Relaxed structures from a DFT study of interstitial Ti in GaSb (F-43m)

They can include metastable forms and reference structures, such as a clean host or a free molecule. Learned potentials proposed many of the starting structures, and made any amorphous part.

A periodic cell (Ga27Sb27Ti, charge +4), relaxed in r2SCAN+rVV10:
55
Lattice="9.157 0 -9.157 0 9.157 -9.157 9.157 9.157 0" pbc="T T T"
Sb 10.66 10.64 -16.815
Sb 13.731 13.721 -16.79
Sb 16.78 16.769 -16.785
Ga 9.164 12.171 -15.302
Sb 10.695 7.625 -13.715
Sb 7.624 10.711 -13.73
Sb 13.731 10.664 -13.737
Ti 13.729 13.636 -13.734
Sb 10.676 13.733 -13.742
Sb 16.802 13.733 -13.736
Sb 13.73 16.864 -13.731
Ga 9.136 9.163 -12.268
Ga 9.154 3.014 -12.169
Ga 6.149 6.219 -12.182
Ga 12.116 12.152 -12.123
Sb 10.698 4.567 -10.696
Sb 13.721 7.619 -10.697
Sb 16.803 10.645 -10.663
Sb 4.588 10.708 -10.696
Sb 7.616 13.724 -10.7
Sb 13.74 13.726 -10.683
Sb 10.679 16.77 -10.682
Sb 7.686 7.662 -10.62
Sb 10.622 10.608 -10.623
Ga 9.157 6.024 -9.158
Ga 6.043 9.165 -9.171
Ga 3.015 12.167 -9.157
Ga 15.296 12.17 -9.158
Ga 9.16 12.284 -9.154
Ga 9.148 18.257 -9.158
Ga 3.039 6.14 -9.144
Ga 12.273 9.163 -9.142
Sb 10.628 7.657 -7.693
Sb 7.691 10.611 -7.689
Sb 7.618 4.565 -7.618
Sb 4.594 7.623 -7.616
Sb 13.726 10.708 -7.616
Sb 10.706 13.73 -7.617
Ga 6.204 12.156 -6.183
Ga 6.144 0.029 -6.14
Ga 3.071 3.076 -6.086
Ga 0.028 6.144 -6.132
Ga 6.106 6.098 -6.104
Ga 12.179 6.226 -6.141
Ga 3.014 9.146 -6.142
Ga 9.181 9.164 -6.044
Sb 4.581 4.6 -4.579
Sb 7.619 7.626 -4.598
Sb 10.692 10.714 -4.582
Ga 6.089 3.074 -3.073
Ga 3.054 6.097 -3.056
Ga 3.007 0.03 -3.009
Ga 9.136 6.14 -3.034
Ga 6.138 9.145 -3.019
Ga 6.124 6.132 -0.019

A periodic cell (Ga27Sb27Ti, charge +2, atomic moments summing to 1.5 μB), relaxed in r2SCAN+rVV10:
55
Lattice="9.157 0 -9.157 0 9.157 -9.157 9.157 9.157 0" pbc="T T T"
Sb 10.665 10.69 -16.786
Sb 13.746 13.735 -16.814
Sb 16.784 16.809 -16.78
Ga 9.16 6.135 -15.283
Ga 12.182 9.173 -15.269
Sb 10.681 7.637 -13.728
Sb 7.618 10.714 -13.718
Sb 13.724 10.713 -13.725
Sb 10.635 13.74 -13.708
Ti 13.721 13.696 -13.728
Sb 16.813 13.735 -13.739
Sb 13.73 16.869 -13.722
Ga 9.155 3.036 -12.173
Ga 12.199 6.113 -12.199
Ga 6.122 6.168 -12.169
Ga 9.128 9.148 -12.245
Ga 15.271 9.174 -12.181
Ga 12.088 12.18 -12.09
Sb 10.677 4.591 -10.679
Sb 13.728 7.637 -10.684
Sb 4.574 10.712 -10.679
Sb 16.786 10.687 -10.662
Sb 7.622 13.738 -10.677
Sb 10.668 16.811 -10.666
Sb 7.642 7.652 -10.648
Sb 10.625 10.612 -10.629
Sb 13.706 13.733 -10.633
Ga 12.176 3.042 -9.154
Ga 15.288 6.141 -9.16
Ga 6.045 9.148 -9.165
Ga 9.148 0.005 -9.143
Ga 6.121 3.039 -9.134
Ga 3.008 6.138 -9.131
Ga 9.145 6.076 -9.145
Ga 12.243 9.15 -9.131
Ga 9.143 12.232 -9.147
Sb 7.664 10.607 -7.668
Sb 7.611 4.596 -7.613
Sb 4.565 7.636 -7.611
Sb 10.652 7.648 -7.646
Sb 13.718 10.708 -7.617
Sb 10.672 13.733 -7.622
Ga 6.208 12.178 -6.201
Ga 6.128 0.041 -6.123
Ga 9.139 3.044 -6.121
Ga 3.05 3.074 -6.087
Ga 6.088 6.11 -6.09
Ga 12.178 6.179 -6.118
Ga 9.167 9.146 -6.05
Sb 4.562 4.601 -4.567
Sb 7.606 7.638 -4.571
Sb 10.675 10.709 -4.575
Ga 3.013 0.038 -3.012
Ga 6.087 3.078 -3.05
Ga 9.132 6.146 -3.01

A periodic cell (Ga27Sb27Ti, atomic moments summing to 1.5 μB), relaxed in r2SCAN+rVV10:
55
Lattice="9.157 0 -9.157 0 9.157 -9.157 9.157 9.157 0" pbc="T T T"
Ga 12.204 12.204 -18.305
Sb 10.679 10.684 -16.789
Sb 13.751 13.73 -16.785
Sb 16.794 16.792 -16.79
Ga 9.171 12.215 -15.261
Sb 10.689 7.616 -13.755
Sb 16.879 13.749 -13.751
Sb 7.644 10.7 -13.738
Sb 13.736 10.677 -13.735
Sb 10.696 13.738 -13.721
Ti 13.752 13.781 -13.716
Sb 13.731 16.917 -13.734
Ga 9.142 9.123 -12.244
Ga 6.105 12.206 -12.21
Ga 9.166 15.26 -12.2
Ga 15.236 15.273 -12.232
Ga 12.18 12.167 -12.11
Sb 10.686 4.572 -10.686
Sb 7.603 7.615 -10.712
Sb 13.74 7.616 -10.688
Sb 10.65 10.63 -10.67
Sb 4.573 10.695 -10.678
Sb 16.785 10.688 -10.686
Sb 7.63 13.736 -10.685
Sb 10.673 16.793 -10.676
Sb 13.706 13.747 -10.595
Ga 9.14 6.09 -9.179
Ga 6.071 9.126 -9.174
Ga 12.231 9.141 -9.156
Ga 18.306 9.16 -9.158
Ga 9.151 12.206 -9.165
Ga 15.264 12.193 -9.15
Ga 6.119 15.26 -9.149
Ga 12.163 15.257 -9.138
Sb 10.663 7.635 -7.654
Sb 7.645 10.633 -7.665
Sb 7.631 4.576 -7.631
Sb 4.56 7.617 -7.628
Sb 13.736 10.682 -7.633
Sb 10.678 13.713 -7.633
Ga 6.131 0.03 -6.128
Ga 6.102 6.096 -6.109
Ga 12.213 6.206 -6.114
Ga 9.161 9.143 -6.087
Ga 3.043 9.156 -6.115
Ga 6.211 12.174 -6.131
Ga 12.211 12.199 -6.106
Ga 9.173 15.253 -6.144
Sb 4.577 4.572 -4.582
Sb 7.628 7.619 -4.577
Sb 10.681 10.684 -4.582
Ga 3.051 6.094 -3.058
Ga 9.165 12.188 -3.051
Ga 3.018 0.028 -3.028
Ga 6.114 9.15 -3.046

A periodic cell (Ga27Sb27Ti, atomic moments summing to 2.7 μB), relaxed in r2SCAN+rVV10:
55
Lattice="9.157 0 -9.157 0 9.157 -9.157 9.157 9.157 0" pbc="T T T"
Sb 10.684 10.681 -16.787
Sb 13.745 13.756 -16.818
Sb 16.799 16.798 -16.792
Ga 9.162 12.198 -15.267
Sb 10.686 7.625 -13.742
Sb 7.63 10.688 -13.734
Sb 13.755 10.659 -13.716
Ti 13.736 13.739 -13.737
Sb 16.813 13.734 -13.739
Sb 10.657 13.756 -13.724
Sb 13.738 16.831 -13.733
Ga 6.142 6.149 -12.168
Ga 9.155 9.147 -12.237
Ga 12.146 12.151 -12.167
Ga 9.151 15.275 -12.186
Sb 10.688 4.575 -10.688
Sb 7.656 7.65 -10.659
Sb 13.742 7.621 -10.685
Sb 10.656 10.65 -10.655
Sb 4.582 10.688 -10.684
Sb 16.793 10.677 -10.678
Sb 7.632 13.738 -10.684
Sb 13.73 13.734 -10.655
Sb 10.679 16.8 -10.671
Ga 9.156 0.001 -9.157
Ga 9.16 6.073 -9.156
Ga 6.078 9.147 -9.159
Ga 12.234 9.146 -9.164
Ga 3.045 12.195 -9.155
Ga 9.154 12.224 -9.161
Ga 15.272 12.188 -9.159
Ga 6.13 15.273 -9.165
Ga 12.187 15.266 -9.157
Sb 10.66 7.661 -7.655
Sb 7.659 10.652 -7.66
Sb 7.629 4.577 -7.625
Sb 4.572 7.626 -7.627
Sb 13.734 10.686 -7.631
Sb 10.684 13.736 -7.629
Ga 12.165 6.16 -6.151
Ga 6.144 12.151 -6.171
Ga 6.103 6.101 -6.106
Ga 9.152 9.15 -6.083
Ga 3.049 9.158 -6.107
Ga 15.277 9.16 -6.127
Ga 12.208 12.207 -6.106
Ga 9.156 15.264 -6.125
Sb 4.579 4.577 -4.58
Sb 7.632 7.624 -4.576
Sb 10.684 10.687 -4.58
Ga 6.104 3.053 -3.053
Ga 3.051 6.1 -3.056
Ga 6.124 9.136 -3.036
Ga 12.187 9.161 -3.037
Ga 9.153 12.188 -3.043

A periodic cell (Ga27Sb27Ti, charge -2), relaxed in r2SCAN+rVV10:
55
Lattice="9.157 0 -9.157 0 9.157 -9.157 9.157 9.157 0" pbc="T T T"
Sb 13.825 13.663 -16.915
Sb 10.653 10.735 -16.813
Sb 16.76 16.811 -16.736
Ga 12.18 9.246 -15.248
Sb 10.758 13.847 -13.855
Sb 13.755 16.722 -13.902
Sb 7.634 10.767 -13.756
Sb 16.889 13.645 -13.76
Sb 10.644 7.689 -13.743
Sb 13.784 10.666 -13.729
Ga 12.239 12.245 -12.317
Ga 15.346 15.22 -12.337
Ga 12.189 6.133 -12.238
Ga 9.133 9.218 -12.193
Ti 12.119 15.379 -11.953
Ga 3.301 8.739 -11.721
Ga 10.095 14.232 -10.946
Sb 13.866 13.686 -10.755
Sb 10.643 4.605 -10.72
Sb 7.558 7.685 -10.719
Sb 13.708 7.685 -10.722
Sb 4.622 10.761 -10.718
Sb 10.639 10.818 -10.702
Sb 16.811 10.627 -10.619
Sb 7.55 13.673 -10.584
Ga 12.017 15.742 -9.461
Ga 9.124 6.161 -9.204
Ga 15.254 6.188 -9.176
Ga 12.165 9.221 -9.221
Ga 6.152 3.025 -9.135
Ga 6.106 9.263 -9.116
Ga 9.266 18.167 -9.139
Ga 9.048 12.159 -8.991
Sb 10.693 13.884 -7.756
Sb 7.569 4.68 -7.653
Sb 10.662 7.684 -7.671
Sb 4.45 7.758 -7.707
Sb 13.646 10.765 -7.652
Sb 7.696 10.546 -7.449
Ga 12.28 6.053 -6.357
Ga 6.092 0.123 -6.152
Ga 9.142 3.148 -6.158
Ga 6.017 6.258 -6.165
Ga 6.129 12.174 -6.113
Ga 12.017 12.216 -6.11
Ga 9.164 15.244 -6.114
Ga 9.2 9.041 -5.882
Sb 4.499 4.637 -4.692
Sb 7.687 7.411 -4.45
Sb 10.867 10.51 -4.399
Ga 6.067 3.161 -3.149
Ga 6.186 9.116 -3.102
Ga 9.213 12.068 -3.037
Sb 9.798 7.795 -2.276
Ga 3.027 3.065 -0.061

A periodic cell (Ga27Sb27Ti, charge -2, atomic moments summing to 1.4 μB), relaxed in r2SCAN+rVV10:
55
Lattice="9.157 0 -9.157 0 9.157 -9.157 9.157 9.157 0" pbc="T T T"
Ga 9.144 9.092 -18.23
Sb 13.811 13.653 -16.91
Sb 10.66 10.715 -16.794
Sb 16.745 16.787 -16.688
Ga 12.227 9.219 -15.273
Sb 10.713 13.905 -13.873
Sb 16.954 13.591 -13.779
Sb 13.898 16.668 -13.837
Sb 10.689 7.684 -13.737
Sb 13.747 10.713 -13.721
Sb 7.66 10.765 -13.724
Ga 6.334 6.01 -12.306
Ga 12.234 12.353 -12.284
Ga 12.205 6.117 -12.218
Ga 9.189 9.221 -12.185
Ga 12.22 18.104 -12.187
Ti 12.019 15.446 -11.962
Ga 9.98 14.338 -11.021
Sb 4.549 10.62 -10.767
Sb 10.676 4.575 -10.702
Sb 7.655 7.661 -10.699
Sb 13.707 7.705 -10.713
Sb 10.666 10.852 -10.706
Sb 13.907 13.774 -10.745
Sb 16.765 10.66 -10.623
Sb 7.508 13.661 -10.568
Ga 11.967 15.527 -9.412
Ga 9.179 6.126 -9.156
Ga 15.232 6.193 -9.16
Ga 6.071 9.159 -9.167
Ga 12.167 9.249 -9.215
Ga 6.134 3.07 -9.136
Ga 9.041 12.146 -9.01
Sb 4.446 7.659 -7.728
Sb 10.711 7.685 -7.655
Sb 10.667 13.824 -7.705
Sb 7.586 4.674 -7.627
Sb 13.692 10.749 -7.641
Sb 7.636 10.516 -7.518
Ga 12.321 6.071 -6.305
Ga 6.113 0.115 -6.099
Ga 9.159 3.135 -6.144
Ga 0.036 6.091 -6.087
Ga 6.05 6.275 -6.121
Ga 6.134 12.165 -6.12
Ga 12.118 12.249 -6.129
Ga 9.136 9.001 -5.954
Sb 4.543 4.624 -4.645
Sb 10.767 10.586 -4.574
Sb 7.707 7.421 -4.394
Ga 6.038 3.079 -3.092
Ga 6.156 9.142 -3.12
Ga 9.233 12.056 -3.009
Sb 9.828 7.965 -2.167
Ga 3.051 3.001 -0.068

A periodic cell (Ga27Sb27Ti, charge -4), relaxed in r2SCAN+rVV10:
55
Lattice="9.157 0 -9.157 0 9.157 -9.157 9.157 9.157 0" pbc="T T T"
Ga 8.99 9.121 -17.943
Sb 13.858 13.621 -16.833
Sb 10.663 10.773 -16.686
Sb 16.582 16.797 -16.474
Ga 12.485 15.323 -15.364
Ga 12.254 9.255 -15.184
Ga 9.081 6.053 -15.134
Sb 11.002 13.675 -13.912
Sb 10.677 7.661 -13.713
Sb 13.975 10.634 -13.705
Sb 7.6 10.71 -13.74
Sb 14.335 16.398 -13.714
Sb 16.864 13.742 -13.502
Ga 12.425 17.997 -12.43
Ga 12.304 12.051 -12.302
Ga 12.255 6.139 -12.195
Ga 8.981 9.013 -12.18
Ga 9.45 15.206 -12.016
Ti 12.192 15.304 -12.016
Ga 14.822 14.228 -11.663
Sb 7.412 7.363 -10.802
Sb 4.566 10.59 -10.777
Sb 10.582 10.599 -10.789
Sb 10.721 4.574 -10.686
Sb 13.811 7.668 -10.658
Sb 7.675 13.775 -10.682
Sb 16.925 10.714 -10.626
Sb 12.56 13.399 -10.051
Ga 15.266 12.614 -9.73
Ga 11.769 15.909 -9.382
Ga 9.165 6.157 -9.179
Ga 6.159 9.118 -9.217
Ga 12.248 9.261 -9.173
Ga 3.081 12.144 -9.191
Ga 9.193 12.198 -9.17
Ga 6.176 15.28 -9.11
Sb 13.843 10.943 -7.865
Sb 7.575 4.601 -7.732
Sb 10.792 7.628 -7.661
Sb 4.494 7.728 -7.684
Sb 10.583 13.977 -7.749
Sb 7.7 10.623 -7.642
Ga 12.189 12.348 -6.321
Ga 6.102 6.187 -6.177
Ga 9.088 3.181 -6.074
Ga 9.264 9.128 -6.085
Ga 6.33 12.235 -6.052
Ga 14.942 9.359 -6.04
Sb 10.935 10.637 -4.677
Sb 4.575 4.622 -4.644
Sb 7.793 7.5 -4.567
Ga 6.09 3.089 -3.053
Ga 9.339 12.062 -3.116
Ga 6.334 9.085 -3.004
Sb 10.182 8.387 -1.809

A periodic cell (Ga27Sb27Ti, charge -4, atomic moments summing to 1.4 μB), relaxed in r2SCAN+rVV10:
55
Lattice="9.157 0 -9.157 0 9.157 -9.157 9.157 9.157 0" pbc="T T T"
Sb 10.719 10.676 -16.773
Sb 16.781 16.775 -16.839
Sb 13.014 14.466 -16.522
Ga 9.249 6.229 -15.267
Ga 15.199 18.224 -15.282
Ga 9.264 12.14 -15.102
Sb 14.497 10.789 -14.556
Ti 13.556 13.439 -13.898
Sb 16.731 13.786 -13.906
Sb 10.817 7.692 -13.679
Sb 7.595 10.553 -13.72
Sb 13.548 16.766 -13.718
Sb 10.875 12.972 -13.062
Ga 18.225 12.236 -12.28
Ga 13.058 11.197 -12.219
Ga 6.222 12.26 -12.203
Ga 15.165 15.206 -12.24
Ga 12.26 6.113 -12.088
Ga 9.192 9.121 -12.135
Ga 14.796 9.326 -12.082
Sb 7.933 13.868 -10.941
Sb 13.619 13.58 -10.753
Sb 10.597 4.576 -10.69
Sb 7.583 7.573 -10.682
Sb 10.917 10.537 -10.678
Sb 16.727 10.677 -10.728
Sb 10.648 16.832 -10.724
Sb 4.6 10.865 -10.615
Sb 13.898 7.382 -10.405
Ga 9.27 12.151 -9.418
Ga 9.145 0.054 -9.166
Ga 6.083 9.177 -9.187
Ga 12.177 15.257 -9.228
Ga 6.151 3.078 -9.126
Ga 9.126 6.097 -9.082
Ga 12.227 3.247 -8.987
Ga 12.216 8.899 -9.027
Ga 6.364 14.75 -8.977
Sb 7.589 10.893 -7.823
Sb 4.565 7.598 -7.69
Sb 10.648 13.735 -7.695
Sb 13.715 10.656 -7.649
Sb 7.676 4.549 -7.484
Sb 10.533 7.617 -7.395
Ga 6.129 13.017 -7.082
Ga 3.047 3.085 -6.129
Ga 6.127 6.177 -6.058
Ga 3.227 9.264 -6.066
Ga 8.888 9.297 -6.149
Ga 11.315 6.142 -5.25
Sb 4.588 4.59 -4.557
Sb 10.625 10.71 -4.631
Sb 7.448 7.852 -4.46
Ga 9.39 6.285 -3.526
Ga 3.04 0.146 -2.963

A periodic cell (Ga27Sb27Ti, charge -3, atomic moments summing to 0.7 μB), relaxed in r2SCAN+rVV10:
55
Lattice="9.157 0 -9.157 0 9.157 -9.157 9.157 9.157 0" pbc="T T T"
Ga 9.07 9.202 -17.992
Sb 13.854 13.677 -16.828
Sb 10.698 10.811 -16.664
Sb 16.658 16.819 -16.574
Ga 12.471 15.344 -15.311
Ga 12.233 9.226 -15.182
Ga 18.211 15.202 -15.147
Sb 10.953 13.72 -13.839
Sb 10.657 7.637 -13.728
Sb 13.927 10.645 -13.723
Sb 7.615 10.686 -13.738
Sb 14.28 16.503 -13.668
Sb 16.786 13.737 -13.542
Ga 12.416 18.099 -12.441
Ga 12.266 12.041 -12.279
Ga 12.234 6.132 -12.2
Ga 8.997 9.005 -12.179
Ga 9.325 15.227 -12.185
Ti 12.281 15.324 -11.901
Ga 14.933 14.32 -11.578
Sb 10.29 17.369 -10.951
Sb 7.443 7.396 -10.767
Sb 4.566 10.62 -10.765
Sb 10.584 10.575 -10.776
Sb 10.703 4.575 -10.691
Sb 13.795 7.654 -10.676
Sb 7.679 13.749 -10.725
Sb 16.896 10.678 -10.642
Sb 12.634 13.344 -10.038
Ga 15.304 12.593 -9.696
Ga 2.645 6.629 -9.263
Ga 9.183 6.172 -9.165
Ga 6.142 9.123 -9.222
Ga 12.267 9.254 -9.169
Ga 3.091 12.187 -9.184
Ga 9.201 12.198 -9.192
Ga 6.194 15.287 -9.152
Sb 13.86 10.911 -7.836
Sb 7.594 4.603 -7.727
Sb 10.809 7.632 -7.652
Sb 4.502 7.727 -7.668
Sb 7.681 10.638 -7.672
Sb 10.579 13.923 -7.701
Ga 12.199 12.299 -6.301
Ga 6.072 6.139 -6.187
Ga 9.084 3.187 -6.057
Ga 9.253 9.141 -6.126
Ga 15.038 9.316 -6.1
Ga 6.284 12.214 -6.085
Sb 10.873 10.65 -4.665
Sb 4.552 4.603 -4.637
Sb 7.73 7.545 -4.64
Ga 6.088 3.073 -3.078
Ga 9.283 12.09 -3.105
Ga 6.287 9.089 -3.029

A periodic cell (Ga27Sb27Ti, charge -3, atomic moments summing to 2 μB), relaxed in r2SCAN+rVV10:
55
Lattice="9.157 0 -9.157 0 9.157 -9.157 9.157 9.157 0" pbc="T T T"
Ga 15.264 15.285 -18.281
Sb 13.786 13.689 -16.76
Sb 10.697 10.738 -16.748
Sb 16.725 16.807 -16.668
Ga 12.224 9.244 -15.154
Ga 18.246 15.213 -15.178
Ga 12.371 15.354 -15.227
Sb 10.697 13.826 -13.767
Sb 10.647 7.658 -13.72
Sb 7.631 10.672 -13.738
Sb 13.836 10.759 -13.694
Sb 14.27 16.481 -13.679
Sb 16.823 13.748 -13.601
Ga 12.438 18.096 -12.364
Ga 12.22 6.129 -12.216
Ga 12.309 12.341 -12.228
Ga 9.048 9.055 -12.121
Ti 12.5 15.264 -11.893
Ga 14.965 14.179 -11.664
Sb 7.454 7.394 -10.815
Sb 10.661 10.661 -10.8
Sb 10.424 17.102 -10.848
Sb 10.697 4.569 -10.705
Sb 13.748 7.663 -10.676
Sb 4.583 10.641 -10.744
Sb 16.895 10.681 -10.732
Sb 7.613 13.752 -10.687
Sb 12.803 13.321 -9.812
Ga 6.28 3.473 -9.716
Ga 9.183 6.185 -9.186
Ga 6.17 9.107 -9.249
Ga 3.091 12.202 -9.189
Ga 9.198 12.195 -9.214
Ga 2.697 6.511 -9.137
Ga 12.248 9.272 -9.149
Ga 9.038 0.058 -8.996
Sb 13.913 10.85 -7.81
Sb 7.63 4.62 -7.713
Sb 10.783 7.64 -7.652
Sb 4.502 7.77 -7.659
Sb 7.671 10.649 -7.692
Sb 10.593 13.838 -7.655
Ga 12.245 12.226 -6.271
Ga 6.033 6.125 -6.223
Ga 9.1 3.101 -6.11
Ga 9.235 9.165 -6.14
Ga 15.128 9.252 -6.125
Ga 6.275 12.215 -6.093
Sb 7.59 7.65 -4.693
Sb 4.552 4.599 -4.639
Sb 10.887 10.601 -4.647
Ga 9.302 12.101 -3.162
Ga 6.096 3.072 -3.092
Ga 9.073 6.126 -3.103
Ga 6.167 9.149 -3.046

A periodic cell (Ga27Sb27Ti, charge -1, atomic moments summing to 0.7 μB), relaxed in r2SCAN+rVV10:
55
Lattice="9.157 0 -9.157 0 9.157 -9.157 9.157 9.157 0" pbc="T T T"
Sb 13.802 13.672 -16.928
Sb 10.679 10.725 -16.794
Sb 16.754 16.81 -16.718
Ga 12.206 9.194 -15.278
Ga 9.147 6.105 -15.231
Sb 13.791 16.728 -13.866
Sb 16.841 13.649 -13.769
Sb 10.778 13.876 -13.842
Sb 10.672 7.673 -13.738
Sb 13.764 10.658 -13.744
Sb 7.675 10.766 -13.718
Ga 12.251 12.26 -12.305
Ga 15.36 15.21 -12.273
Ga 12.199 6.121 -12.223
Ga 9.171 9.196 -12.186
Ga 12.225 18.184 -12.165
Ti 12.135 15.397 -11.906
Ga 10.045 14.283 -11.023
Sb 10.663 4.585 -10.716
Sb 7.613 7.656 -10.701
Sb 13.708 7.698 -10.725
Sb 4.583 10.655 -10.746
Sb 10.652 10.822 -10.706
Sb 13.883 13.663 -10.716
Sb 16.785 10.651 -10.635
Sb 7.543 13.681 -10.564
Ga 11.994 15.505 -9.363
Ga 9.158 6.123 -9.179
Ga 15.24 6.207 -9.168
Ga 12.177 9.239 -9.222
Ga 6.183 3.027 -9.088
Ga 0.034 9.098 -9.095
Ga 6.074 9.166 -9.147
Ga 9.044 12.139 -9.011
Sb 4.466 7.655 -7.707
Sb 10.676 7.697 -7.685
Sb 10.637 13.835 -7.691
Sb 7.602 4.676 -7.613
Sb 13.684 10.74 -7.637
Sb 7.633 10.537 -7.51
Ga 12.281 6.08 -6.35
Ga 6.135 0.137 -6.111
Ga 9.176 3.14 -6.13
Ga 6.063 6.259 -6.106
Ga 6.098 12.168 -6.133
Ga 12.13 12.274 -6.138
Ga 9.137 9.022 -5.961
Sb 4.547 4.631 -4.637
Sb 10.742 10.642 -4.589
Sb 7.736 7.424 -4.405
Ga 6.069 3.104 -3.099
Ga 6.177 9.123 -3.115
Ga 9.182 12.117 -3.033
Sb 9.896 7.896 -2.189
Ga 3.04 3.022 -0.08

A periodic cell (Ga27Sb27Ti, charge -1, atomic moments summing to 2 μB), relaxed in r2SCAN+rVV10:
55
Lattice="9.157 0 -9.157 0 9.157 -9.157 9.157 9.157 0" pbc="T T T"
Sb 13.801 13.684 -16.897
Sb 10.704 10.707 -16.796
Sb 16.763 16.811 -16.749
Sb 10.722 13.835 -13.879
Sb 16.884 13.651 -13.785
Sb 13.889 16.731 -13.843
Sb 10.688 7.661 -13.742
Sb 7.666 10.745 -13.724
Sb 13.755 10.683 -13.738
Ga 6.267 6.052 -12.274
Ga 12.24 12.285 -12.288
Ga 12.217 6.123 -12.211
Ga 9.186 9.194 -12.196
Ga 12.128 18.154 -12.238
Ti 12.066 15.45 -12.045
Sb 9.904 16.948 -11.142
Ga 10.061 14.159 -11.042
Sb 4.507 10.597 -10.759
Sb 10.678 4.596 -10.7
Sb 7.647 7.663 -10.689
Sb 13.715 7.708 -10.709
Sb 16.743 10.731 -10.673
Sb 10.651 10.818 -10.698
Sb 13.853 13.763 -10.707
Sb 7.522 13.66 -10.616
Ga 11.956 15.478 -9.372
Ga 9.188 6.143 -9.153
Ga 15.245 6.184 -9.18
Ga 6.038 9.136 -9.173
Ga 12.179 9.245 -9.201
Ga 9.089 0.074 -9.094
Ga 6.159 3.106 -9.106
Ga 8.997 12.117 -9.032
Sb 4.479 7.595 -7.705
Sb 13.707 10.761 -7.651
Sb 10.626 13.789 -7.715
Sb 7.623 4.687 -7.603
Sb 10.704 7.699 -7.639
Sb 7.587 10.516 -7.531
Ga 12.314 6.099 -6.276
Ga 9.154 3.093 -6.16
Ga 6.14 0.129 -6.14
Ga 3.009 3.136 -6.14
Ga 0.015 6.111 -6.109
Ga 6.12 6.272 -6.052
Ga 3.076 9.168 -6.121
Ga 6.113 12.174 -6.123
Ga 9.129 9.05 -5.971
Sb 4.576 4.63 -4.614
Sb 10.738 10.659 -4.613
Sb 7.792 7.48 -4.328
Ga 6.031 3.031 -3.081
Ga 6.157 9.146 -3.11
Ga 9.214 12.141 -3.046
Ga 3.054 3.029 -0.071

A periodic cell (Ga27Sb27Ti, charge +1, atomic moments summing to 2.1 μB), relaxed in r2SCAN+rVV10:
55
Lattice="9.157 0 -9.157 0 9.157 -9.157 9.157 9.157 0" pbc="T T T"
Sb 10.669 10.692 -16.778
Sb 13.742 13.751 -16.798
Sb 16.782 16.81 -16.78
Ga 12.181 9.164 -15.267
Ga 18.305 15.283 -15.279
Sb 10.675 7.63 -13.733
Sb 7.617 10.706 -13.725
Sb 13.729 10.66 -13.722
Sb 10.662 13.757 -13.711
Ti 13.73 13.768 -13.724
Sb 16.794 13.751 -13.737
Sb 13.726 16.837 -13.723
Ga 12.199 6.114 -12.201
Ga 6.132 6.168 -12.156
Ga 9.139 9.158 -12.238
Ga 15.273 9.159 -12.179
Ga 18.298 12.205 -12.192
Ga 9.147 15.285 -12.172
Ga 12.149 12.162 -12.146
Sb 10.678 4.581 -10.682
Sb 13.733 7.629 -10.677
Sb 4.566 10.704 -10.677
Sb 16.782 10.688 -10.666
Sb 7.622 13.739 -10.674
Sb 13.711 13.751 -10.652
Sb 10.668 16.811 -10.667
Sb 7.646 7.662 -10.643
Sb 10.643 10.648 -10.649
Ga 15.281 6.129 -9.151
Ga 6.052 9.158 -9.15
Ga 9.148 0.013 -9.143
Ga 6.101 3.047 -9.149
Ga 12.189 3.052 -9.143
Ga 9.144 6.072 -9.146
Ga 12.234 9.159 -9.145
Ga 9.147 12.231 -9.148
Ga 12.168 15.284 -9.144
Sb 10.643 7.662 -7.65
Sb 7.647 10.646 -7.651
Sb 7.61 4.58 -7.611
Sb 4.558 7.628 -7.615
Sb 13.721 10.701 -7.617
Sb 10.672 13.738 -7.62
Ga 6.11 0.026 -6.11
Ga 3.045 3.07 -6.09
Ga 9.154 3.055 -6.099
Ga 6.09 6.113 -6.091
Ga 12.164 6.175 -6.139
Ga 9.149 9.158 -6.058
Ga 6.15 12.162 -6.146
Sb 4.566 4.592 -4.567
Sb 7.618 7.627 -4.561
Sb 10.675 10.703 -4.571
Ga 3.023 0.025 -3.027
Ga 6.09 3.071 -3.045

A periodic cell (Ga27Sb27Ti, charge +3, atomic moments summing to 0.9 μB), relaxed in r2SCAN+rVV10:
55
Lattice="9.157 0 -9.157 0 9.157 -9.157 9.157 9.157 0" pbc="T T T"
Sb 10.666 10.652 -16.806
Sb 13.734 13.72 -16.798
Sb 16.787 16.789 -16.787
Ga 9.163 12.176 -15.292
Ti 13.717 13.657 -13.751
Sb 10.691 7.627 -13.726
Sb 7.629 10.705 -13.728
Sb 13.734 10.652 -13.739
Sb 10.675 13.727 -13.738
Sb 16.824 13.73 -13.743
Sb 13.733 16.872 -13.735
Ga 9.137 9.15 -12.252
Ga 6.125 6.18 -12.194
Ga 12.134 12.149 -12.11
Sb 10.692 4.572 -10.693
Sb 7.66 7.641 -10.65
Sb 13.727 7.622 -10.69
Sb 4.586 10.703 -10.688
Sb 16.799 10.658 -10.671
Sb 7.622 13.731 -10.692
Sb 13.73 13.724 -10.651
Sb 10.682 16.788 -10.681
Sb 10.63 10.618 -10.636
Ga 9.15 6.045 -9.166
Ga 6.06 9.151 -9.175
Ga 3.021 12.173 -9.156
Ga 9.16 12.265 -9.155
Ga 9.15 18.282 -9.16
Ga 6.136 3.014 -9.15
Ga 3.031 6.136 -9.143
Ga 12.259 9.157 -9.143
Sb 10.632 7.65 -7.685
Sb 7.677 10.62 -7.686
Sb 7.625 4.572 -7.623
Sb 4.588 7.624 -7.624
Sb 13.73 10.7 -7.621
Sb 10.695 13.735 -7.622
Ga 6.211 12.151 -6.173
Ga 6.142 0.033 -6.135
Ga 3.064 3.07 -6.093
Ga 0.021 6.14 -6.131
Ga 6.107 6.101 -6.104
Ga 12.181 6.229 -6.138
Ga 3.025 9.146 -6.134
Ga 9.174 9.159 -6.059
Sb 4.579 4.593 -4.58
Sb 7.626 7.624 -4.589
Sb 10.69 10.703 -4.584
Ga 6.094 3.07 -3.063
Ga 3.054 6.101 -3.054
Ga 3.015 0.033 -3.015
Ga 9.149 6.136 -3.03
Ga 6.131 9.147 -3.026
Ga 9.16 12.173 -3.021
Ga 6.126 6.133 -0.006
